Relaxed structures: ZrTiSi4

Films of ZrTiSi4 were cut with (100) or (110) faces. Each has the bulk's composition, and bare surfaces. Indices refer to the conventional cell of the ordered crystal (Pmma). The in-plane lattice was held at the bulk's, and all atoms relaxed.

The (100) surface of ZrTiSi4 (Pmma), 10.8 Å film, relaxed in r2SCAN:
36
Lattice="3.6081 0 0 0 14.1959 0 0 0 22.0232" pbc="T T F"
Si 1.804 0.461 6.256
Si 0 3.852 6.546
Si 0 7.766 6.486
Zr 0 12.568 6.494
Si 1.804 10.413 6.591
Ti 1.804 5.799 6.656
Zr 0 1.521 8.148
Si 1.804 3.726 8.211
Si 1.804 13.417 8.25
Si 0 10.46 8.262
Si 0 6.338 8.354
Ti 1.804 8.452 8.354
Si 1.804 0.749 10.056
Si 0 3.7 10.08
Ti 1.804 5.704 10.116
Si 0 7.909 10.136
Si 1.804 10.471 10.147
Zr 0 12.637 10.123
Zr 0 1.559 11.9
Si 1.804 3.725 11.876
Si 0 6.287 11.887
Ti 1.804 8.492 11.908
Si 0 10.495 11.943
Si 1.804 13.447 11.968
Ti 1.804 5.743 13.669
Si 0 7.858 13.669
Si 1.804 0.779 13.774
Si 0 3.736 13.761
Si 1.804 10.47 13.812
Zr 0 12.675 13.875
Si 1.804 3.783 15.432
Ti 1.804 8.397 15.367
Zr 0 1.628 15.529
Si 0 6.43 15.537
Si 0 10.344 15.477
Si 1.804 13.735 15.767

The (100) surface of ZrTiSi4 (Pmma), 10.8 Å film, relaxed in PBEsol:
36
Lattice="3.5965 0 0 0 13.9748 0 0 0 22.0232" pbc="T T F"
Si 1.798 0.49 6.276
Si 0 3.787 6.547
Si 0 7.71 6.508
Zr 0 12.374 6.491
Si 1.798 10.228 6.587
Ti 1.798 5.726 6.661
Zr 0 1.483 8.164
Si 1.798 3.66 8.222
Si 0 10.304 8.276
Si 1.798 13.169 8.252
Si 0 6.223 8.355
Ti 1.798 8.316 8.383
Si 1.798 0.767 10.055
Si 0 3.63 10.077
Ti 1.798 5.619 10.115
Si 0 7.813 10.144
Si 1.798 10.32 10.146
Zr 0 12.46 10.125
Zr 0 1.514 11.898
Si 1.798 3.654 11.878
Si 0 6.162 11.879
Ti 1.798 8.356 11.909
Si 0 10.345 11.946
Si 1.798 13.208 11.969
Ti 1.798 5.658 13.641
Si 0 3.67 13.747
Si 0 7.752 13.668
Si 1.798 0.806 13.771
Si 1.798 10.315 13.801
Zr 0 12.492 13.859
Si 1.798 3.747 15.437
Ti 1.798 8.249 15.362
Zr 0 1.601 15.532
Si 0 6.264 15.515
Si 0 10.188 15.476
Si 1.798 13.485 15.747

The (110) surface of ZrTiSi4 (Pmma), 7.6 Å film, relaxed in r2SCAN:
36
Lattice="5.1111 0 0 0 14.1959 0 0 0 19.369" pbc="T T F"
Si 1.91 0.628 6.307
Si 4.454 6.26 6.452
Zr 4.444 1.541 6.567
Ti 1.9 5.828 6.662
Si 1.876 10.338 6.763
Si 4.451 10.381 6.777
Si 3.142 8.049 7.468
Si 0.559 13.349 7.482
Si 0.605 3.794 7.62
Si 3.196 3.804 7.598
Zr 3.129 12.565 7.751
Ti 0.586 8.427 7.861
Si 4.501 0.691 9.035
Zr 1.911 1.54 9.013
Si 1.952 6.399 9.036
Ti 4.462 5.762 9.092
Si 4.45 10.444 9.213
Si 1.905 10.452 9.203
Si 0.623 3.744 10.166
Si 3.189 3.752 10.156
Si 0.576 7.797 10.333
Ti 3.178 8.434 10.277
Si 3.138 13.504 10.334
Zr 0.617 12.656 10.356
Ti 1.942 5.769 11.508
Zr 4.511 1.631 11.618
Si 1.923 10.402 11.749
Si 4.443 10.392 11.771
Si 1.969 0.847 11.887
Si 4.497 6.147 11.901
Si 3.188 3.815 12.592
Si 0.652 3.858 12.606
Ti 0.628 8.367 12.707
Zr 3.196 12.655 12.802
Si 3.185 7.936 12.917
Si 0.618 13.568 13.062

The (110) surface of ZrTiSi4 (Pmma), 7.6 Å film, relaxed in PBEsol:
36
Lattice="5.0952 0 0 0 13.9748 0 0 0 19.369" pbc="T T F"
Si 1.904 0.647 6.336
Si 4.447 6.118 6.472
Zr 4.432 1.499 6.561
Ti 1.895 5.738 6.668
Si 1.868 10.212 6.776
Si 4.439 10.254 6.785
Si 3.138 7.924 7.499
Si 0.561 13.086 7.48
Si 0.603 3.721 7.617
Si 3.185 3.727 7.599
Zr 3.12 12.402 7.768
Ti 0.592 8.295 7.854
Si 4.484 0.709 9.031
Zr 1.906 1.495 9.02
Si 1.935 6.248 9.05
Ti 4.447 5.683 9.101
Si 1.902 10.305 9.212
Si 4.438 10.294 9.22
Si 3.178 3.681 10.149
Si 0.619 3.67 10.157
Si 0.585 7.726 10.319
Ti 3.168 8.291 10.268
Zr 0.614 12.479 10.349
Si 3.131 13.266 10.338
Ti 1.928 5.68 11.515
Zr 4.495 1.573 11.601
Si 4.431 10.248 11.77
Si 1.917 10.253 11.752
Si 1.959 0.889 11.889
Si 4.477 6.051 11.87
Si 3.176 3.72 12.584
Si 0.652 3.762 12.593
Ti 0.625 8.236 12.701
Zr 3.184 12.476 12.808
Si 3.168 7.856 12.897
Si 0.617 13.328 13.033
